InGa2Si (Pmmm)

This crystal was modelled from InGa2Al (Pmmm) by replacing Al by Si.

Method
Structure relaxed by r2SCAN in our DFT code. Relaxed separately: PBEsol (our DFT code).

Computing times, on virtual CPUs of a shared Intel Xeon server
Method | k-points | One run
r2SCAN (our DFT code) | 13×13×4 | 77 s on 1 CPU
PBEsol (our DFT code) | 13×13×4 | 53 s on 1 CPU
r2SCAN+SOC (our DFT code) | 13×13×4 | 2.6 min on 1 CPU
TM (VASP) | 13×13×4 | not given
HSE06 (our DFT code) | 11×11×3 | 1.8 min on 2 CPUs
HSE12 (our DFT code) | 11×11×3 | 2.1 min on 2 CPUs
One run is the wall time to compute the 4-atom cell from scratch, at fixed geometry with those k-points, plus any analysis of its bands, orbitals and charges, which differs between methods.

The cell's proportions changed by 36% as it relaxed. A machine-learned potential finds that this structure, once disturbed, distorts and gains at least 13 meV per atom. The plasma energy is the unscreened one, from the bands' slopes on the Fermi surface, which was sampled on a fine grid of its own, and not on the k-mesh. It is not the plasmon's energy, which is shifted by transitions between bands. Among metals that have been measured, Drude fits to optical data mostly come within 10% of such values for simple and noble metals. They are up to about 40% lower for transition metals and their compounds, and lower still for strongly correlated ones. The mean over directions is a root mean square. The product ρλ of resistivity and mean free path follows from the Fermi surface alone, which was sampled on a fine grid of its own, and not on the k-mesh. It assumes one mean free path λ for all electrons, and gives neither ρ nor λ by itself. The smaller it is, the less resistivity a thin film's or wire's surfaces add. As a guide to real films it is rough: among metals that have been measured, fits to resistivity against thickness match it for some, and are larger for most, at times tenfold. The mean over directions is a harmonic one.

Properties
Formation energy (eV/atom): r2SCAN gives 0.243, PBEsol gives 0.144
Volume per atom (Å³): r2SCAN gives 19.64, PBEsol gives 19.29
Drude plasma energy (mean over directions), in eV: r2SCAN gives 9.49, PBEsol gives 9.55
Resistivity times mean free path, ρλ (mean over directions), in 10⁻¹⁶ Ω m²: r2SCAN gives 7.67, PBEsol gives 7.31

It has no band gap in r2SCAN, and the states at the Fermi level are mainly Ga p and In p. It has none in HSE06 or HSE12 either. The machine-learned potential SevenNet-l3i5 disagrees on the volume per atom, giving 21.06 Å³.

Stability
At 0 K, PBEsol finds no imaginary vibration at the zone centre, though the machine-learned potential SevenNet-l3i5 finds almost no stiffness against one strain. In r2SCAN it is unstable against its elements.

Structure
The crystal is orthorhombic, Pmmm (No. 47), with a = 2.857 Å, b = 3.533 Å, c = 7.785 Å. Its sites are Si 1d (1/2, 0, 1/2); Ga 2r (0, 1/2, 0.304); In 1a (0, 0, 0).